Relaxed structures: CoPS

In CoPS, a fraction x of the S atoms was replaced by Se. Every composition used one cell of 12 atoms with 4 of these sites, and the atoms and the lattice relaxed.

CoPS (P213), relaxed in PBEsol+U (our DFT code):
{"group": "P2_13", "cell": {"a": 5.357}, "sites": [["Co", "4a", 0.2492, 0.7492, 0.7508], ["P", "4a", 0.1344, 0.3656, 0.6344], ["S", "4a", 0.134, 0.866, 0.366]]}

CoPS (P213), relaxed in optPBE-vdW (VASP):
{"group": "P2_13", "cell": {"a": 5.46}, "sites": [["Co", "4a", 0.2471, 0.7471, 0.7529], ["P", "4a", 0.1352, 0.3648, 0.6352], ["S", "4a", 0.1344, 0.8656, 0.3656]]}

Co4P4SeS3 (R3), relaxed in PBEsol+U (our DFT code):
{"group": "R3", "cell": {"a": 7.66, "c": 9.316}, "sites": [["Co", "3a", 0, 0, 0.2514], ["Co", "9b", 0.1688, 0.3404, 0.5821], ["P", "3a", 0, 0, 0.8721], ["P", "9b", 0.089, 0.4082, 0.0445], ["S", "9b", 0.0117, 0.7558, 0.1222], ["Se", "3a", 0, 0, 0.63]]}

Co4P4SeS3 (R3), relaxed in optPBE-vdW (VASP):
{"group": "R3", "cell": {"a": 7.808, "c": 9.506}, "sites": [["Co", "3a", 0, 0, 0.2537], ["Co", "9b", 0.1672, 0.3418, 0.5814], ["P", "3a", 0, 0, 0.8716], ["P", "9b", 0.0896, 0.4077, 0.0447], ["S", "9b", 0.0122, 0.756, 0.122], ["Se", "3a", 0, 0, 0.6302]]}

Co4P4SeS3 (R3), relaxed in r2SCAN+rVV10 (our DFT code):
{"group": "R3", "cell": {"a": 7.703, "c": 9.383}, "sites": [["Co", "3a", 0, 0, 0.2531], ["Co", "9b", 0.1675, 0.3411, 0.5817], ["P", "3a", 0, 0, 0.8712], ["P", "9b", 0.0895, 0.4078, 0.0448], ["S", "9b", 0.0124, 0.7561, 0.1219], ["Se", "3a", 0, 0, 0.6307]]}

Co2P2SeS (P21), relaxed in PBEsol+U (our DFT code):
{"group": "P2_1", "cell": {"a": 5.447, "b": 5.449, "c": 5.451, "beta": 90.5}, "sites": [["Co", "2a", 0.0016, 0.2565, 0.7387], ["Co", "2a", 0.4911, 0.2456, 0.2503], ["P", "2a", 0.1201, 0.1298, 0.3727], ["P", "2a", 0.3852, 0.3646, 0.8615], ["S", "2a", 0.3837, 0.6335, 0.3666], ["Se", "2a", 0.1204, 0.87, 0.8706]]}

Co2P2SeS (P21), relaxed in optPBE-vdW (VASP):
{"group": "P2_1", "cell": {"a": 5.556, "b": 5.559, "c": 5.56, "beta": 90.4}, "sites": [["Co", "2a", 0.0042, 0.2588, 0.7365], ["Co", "2a", 0.4891, 0.2432, 0.2479], ["P", "2a", 0.1198, 0.1302, 0.3721], ["P", "2a", 0.3861, 0.364, 0.8608], ["S", "2a", 0.3838, 0.6339, 0.3662], ["Se", "2a", 0.1201, 0.8699, 0.8706]]}

Co4P4Se3S (R3), relaxed in PBEsol+U (our DFT code):
{"group": "R3", "cell": {"a": 7.752, "c": 9.549}, "sites": [["Co", "3a", 0, 0, 0.2593], ["Co", "9b", 0.1571, 0.3334, 0.581], ["P", "3a", 0, 0, 0.8628], ["P", "9b", 0.088, 0.4149, 0.0439], ["S", "3a", 0, 0, 0.6332], ["Se", "9b", 0.0057, 0.7528, 0.1234]]}

Co4P4Se3S (R3), relaxed in optPBE-vdW (VASP):
{"group": "R3", "cell": {"a": 7.914, "c": 9.736}, "sites": [["Co", "3a", 0, 0, 0.2617], ["Co", "9b", 0.1558, 0.3351, 0.5801], ["P", "3a", 0, 0, 0.8621], ["P", "9b", 0.0881, 0.4145, 0.044], ["S", "3a", 0, 0, 0.6335], ["Se", "9b", 0.0059, 0.753, 0.1234]]}

Co4P4Se3S (R3), relaxed in r2SCAN+rVV10 (our DFT code):
{"group": "R3", "cell": {"a": 7.803, "c": 9.595}, "sites": [["Co", "3a", 0, 0, 0.2606], ["Co", "9b", 0.1567, 0.3347, 0.5805], ["P", "3a", 0, 0, 0.8623], ["P", "9b", 0.0884, 0.4143, 0.0441], ["S", "3a", 0, 0, 0.6337], ["Se", "9b", 0.0067, 0.7534, 0.1232]]}

CoPSe (P213), relaxed in PBEsol+U (our DFT code):
{"group": "P2_13", "cell": {"a": 5.533}, "sites": [["Co", "4a", 0.2399, 0.7399, 0.7601], ["P", "4a", 0.131, 0.369, 0.631], ["Se", "4a", 0.129, 0.871, 0.371]]}

CoPSe (P213), relaxed in optPBE-vdW (VASP):
{"group": "P2_13", "cell": {"a": 5.648}, "sites": [["Co", "4a", 0.2376, 0.7376, 0.7624], ["P", "4a", 0.1313, 0.3687, 0.6313], ["Se", "4a", 0.129, 0.871, 0.371]]}
